Ca3Re2O7 (I4/mmm)

This crystal was modelled from Ca3Mn2O7 (I4/mmm) by replacing Mn by V, then replacing V by Re.

r2SCAN: meta-GGA DFT (our DFT code), gave the structure
HSE06: hybrid DFT (our DFT code), at the r2SCAN geometry
PBEsol: plane-wave DFT (our DFT code), relaxed for itself
PET-MAD-S 1.6: machine-learned potential, relaxed for itself

Computing times, on virtual CPUs of a shared AMD EPYC server
Method | k-points | One run
r2SCAN (our DFT code) | 8×8×8 | 42 s on 1 CPU
r2SCAN (VASP) | 8×8×8 | not given
PBEsol (our DFT code) | 8×8×8 | 29 s on 1 CPU
r2SCAN+rVV10 (VASP) | 8×8×8 | not given
OFR2 (VASP) | 8×8×8 | not given
HSE06 (our DFT code) | 8×8×8 | 51 s on 12 CPUs
PET-MAD-S 1.6 | n/a | under 1 s on 1 CPU
One run is the wall time to compute the 12-atom cell from scratch, at fixed geometry with those k-points, plus any analysis of its bands, orbitals and charges, which differs between methods.

A machine-learned potential finds that this structure, once disturbed, distorts and gains at least 51 meV per atom. HSE06 tends to make a metal's bands too wide and its moments too large, so a GGA is often nearer to measurement. The density of states is a broadened average over interpolated bands, and can be 20% or more from the value at the Fermi level itself.

Property | r2SCAN | HSE06 | PBEsol | PET-MAD-S 1.6
Formation energy (eV/atom) | −2.311 | n/a | −2.195 | n/a
Volume per atom (Å³) | 12.45 | n/a | 12.30 | 12.47
Bulk modulus (GPa) | n/a | n/a | 188 | 171
Density of states within 0.4 eV of E_F (states/eV per atom) | 0.36 | 0.26 | 0.38 | n/a
Highest phonon at Γ (cm⁻¹) | n/a | n/a | 793 | 751

It has no band gap in r2SCAN, and the states at the Fermi level are mainly Re d and O p. It has none in HSE06 either.

At 0 K, PBEsol finds it unstable, with imaginary vibration at the zone centre (down to 152i cm⁻¹).

data_Ca3Re2O7
_symmetry_space_group_name_H-M 'I4/mmm'
_symmetry_Int_Tables_number 139
_cell_length_a 3.834
_cell_length_b 3.834
_cell_length_c 20.319
_cell_angle_alpha 90
_cell_angle_beta 90
_cell_angle_gamma 90
loop_
_atom_site_label
_atom_site_fract_x
_atom_site_fract_y
_atom_site_fract_z
O1 0 0 0.5
O2 0 0 0.2978
O3 0 0.5 0.1005
Ca1 0 0 0
Ca2 0 0 0.1896
Re1 0 0 0.3987